BaVRuO6 (P312)

The starting structure is a calculated one from the Alexandria database (agm005093001).

Method
The geometry is from HSE06 (our DFT code, 420 eV cutoff) under symmetry constraints. Values from r2SCAN (our DFT code) and the machine-learned potential CHGNet 0.3.0 follow a separate relaxation.

Computing times, on virtual CPUs of a shared AMD EPYC server
Method | k-points | One run
HSE06 (our DFT code) | 6×6×5 | 98 s on 4 CPUs
HSE06 (VASP) | 3×3×3 | not given
r2SCAN (our DFT code) | 6×6×5 | 89 s on 1 CPU
r2SCAN+D3(BJ)-ATM (our DFT code) | 6×6×5 | 48 s on 1 CPU
HSE12 (our DFT code) | 3×3×3 | 92 s on 1 CPU
CHGNet 0.3.0 | n/a | under 1 s on 1 CPU
PBEsol+DMFT (w2dynamics) | 8×8×6 | not given
One run is the wall time to compute the 9-atom cell from scratch, at fixed geometry with those k-points, plus any analysis of its bands, orbitals and charges, which differs between methods. Semilocal runs correct the energies, forces and stresses of HSE06 (VASP) and HSE12 (our DFT code) for a coarse k-mesh, and a single run's time leaves them out. DMFT's k-points and times are for primitive cells, which can have fewer atoms, and one run covers its bands and all the iterations of its loop.

Bulk BaVRuO6 was computed with parallel spins. At its relaxed geometry under PBEsol, the lower of two antiparallel starts ends about 65 meV per magnetic atom lower, so the moment, gap and stability given are not the ground state's.

Properties
Property | HSE06 | r2SCAN | CHGNet 0.3.0
Band gap (eV) | 1.60 | 0.46 | n/a
Formation energy (eV/atom) | −2.020 | −2.180 | n/a
Spin moment per atom (μB) | 0.33 | 0.33 | n/a
Volume per atom (Å³) | 14.27 | 14.40 | 14.85
Bulk modulus (GPa) | n/a | n/a | 71
Harmonic-mean hole mass (m_e) | n/a | 1.22 | n/a

In HSE06 the valence edge is mainly O p and Ru d; the conduction edge is mainly Ru d and V d. PBEsol in our DFT code disagrees on the bulk modulus, giving 100 GPa. The hybrid HSE12 in our DFT code disagrees on the band gap, giving 2.17 eV. Dynamical mean-field theory (PBEsol+DMFT in w2dynamics; U = 4.8 eV and J = 0.62 eV on Ru d; U = 5.8 eV and J = 0.64 eV on V d; a static U of 8 eV on O p) describes the paramagnet at 600 K. Such results depend on U and J, and a gap is typically 0.6 eV off. The paramagnet is an insulator, whose states are 53% V and Ru d just below the gap and 78% just above. It has a gap of about 0.8 eV and unscreened d moments of up to 2.2 μB.

Stability
At 0 K, PBEsol in our DFT code finds it unstable in this magnetic order.

Structure
The crystal is trigonal (P312). Its primitive cell in POSCAR format:
BaVRuO6
1.0
5.0907 0 0
-2.5454 4.4087 0
0 0 5.7206
O V Ru Ba
6 1 1 1
Direct
0.3958 0.0095 0.3143
0.9905 0.3864 0.3143
0.6136 0.6042 0.3143
0.9905 0.6042 0.6857
0.6136 0.0095 0.6857
0.3958 0.3864 0.6857
0.6667 0.3333 0.5
0.3333 0.6667 0.5
0 0 0